Relaxed structures: MgLaCu2Ga2

Films of MgLaCu2Ga2 were cut with (10-10) or (11-20) faces. Each has the bulk's composition, and bare surfaces. The in-plane lattice was held at the bulk's, and all atoms relaxed.

MgLaCu2Ga2 (P-3m1), relaxed in PBEsol:
{"group": "P-3m1", "cell": {"a": 4.247, "c": 7.061}, "sites": [["Cu", "2d", "1/3", "2/3", 0.6788], ["Ga", "2d", "1/3", "2/3", 0.2912], ["La", "1a", 0, 0, 0], ["Mg", "1b", 0, 0, 0.5]]}

The (10-10) surface of MgLaCu2Ga2 (P-3m1), 11.0 Å film, relaxed in r2SCAN:
18
Lattice="4.2714 0 0 0 7.1527 0 0 0 22.8075" pbc="T T F"
Ga 0 2.183 6.561
Cu 0 4.611 6.624
La 2.136 7.15 7.638
Mg 2.136 3.532 7.753
Ga 0 5.098 8.943
Cu 0 2.243 9.024
Ga 2.136 2.034 10.178
Cu 2.136 4.878 10.156
La 0 0 11.404
Mg 0 3.576 11.404
Ga 2.136 5.119 12.629
Cu 2.136 2.275 12.651
Cu 0 4.909 13.784
Ga 0 2.055 13.865
Mg 2.136 3.621 15.055
La 2.136 0.003 15.17
Cu 0 2.542 16.183
Ga 0 4.97 16.247

The (10-10) surface of MgLaCu2Ga2 (P-3m1), 11.0 Å film, relaxed in PBEsol:
18
Lattice="4.247 0 0 0 7.0585 0 0 0 22.8075" pbc="T T F"
Ga 0 2.163 6.556
Cu 0 4.6 6.639
La 2.123 7.057 7.675
Mg 2.123 3.501 7.777
Cu 0 2.16 9.017
Ga 0 5.066 8.966
Ga 2.123 1.991 10.182
Cu 2.123 4.852 10.17
La 0 0 11.404
Mg 0 3.529 11.404
Cu 2.123 2.207 12.637
Ga 2.123 5.067 12.626
Ga 0 1.992 13.842
Cu 0 4.899 13.791
Mg 2.123 3.558 15.03
La 2.123 0.002 15.132
Cu 0 2.459 16.168
Ga 0 4.895 16.251

The (11-20) surface of MgLaCu2Ga2 (P-3m1), 8.5 Å film, relaxed in r2SCAN:
24
Lattice="7.1527 0 0 0 7.3984 0 0 0 19.3701" pbc="T T F"
Ga 5.041 1.245 6.45
La 0 3.699 6.519
Mg 3.576 3.699 6.465
Ga 2.112 6.153 6.45
Cu 2.615 1.114 6.585
Cu 4.538 6.285 6.585
Ga 2.05 2.472 8.534
Ga 5.103 4.927 8.534
La 0 0 8.632
Cu 4.933 2.444 8.638
Cu 2.219 4.955 8.638
Mg 3.576 0 8.778
Mg 3.576 3.699 10.592
Cu 2.219 1.256 10.732
La 0 3.699 10.738
Cu 4.933 6.143 10.732
Ga 5.103 1.227 10.836
Ga 2.05 6.171 10.836
Cu 4.538 2.586 12.785
Cu 2.615 4.813 12.785
La 0 0 12.851
Mg 3.576 0 12.906
Ga 2.112 2.454 12.92
Ga 5.041 4.945 12.92

The (11-20) surface of MgLaCu2Ga2 (P-3m1), 8.5 Å film, relaxed in PBEsol:
24
Lattice="7.0585 0 0 0 7.356 0 0 0 19.3701" pbc="T T F"
Ga 4.98 1.221 6.452
Mg 3.529 3.678 6.474
Ga 2.079 6.135 6.452
Cu 2.538 1.137 6.594
La 0 3.678 6.567
Cu 4.52 6.219 6.594
La 0 0 8.614
Cu 4.911 2.431 8.629
Ga 1.999 2.459 8.567
Cu 2.148 4.925 8.629
Ga 5.059 4.897 8.567
Mg 3.529 0 8.775
Mg 3.529 3.678 10.595
Cu 2.148 1.247 10.741
Cu 4.911 6.109 10.741
Ga 5.059 1.219 10.803
La 0 3.678 10.756
Ga 1.999 6.137 10.803
La 0 0 12.803
Cu 4.52 2.541 12.776
Cu 2.538 4.815 12.776
Mg 3.529 0 12.896
Ga 2.079 2.457 12.918
Ga 4.98 4.899 12.918
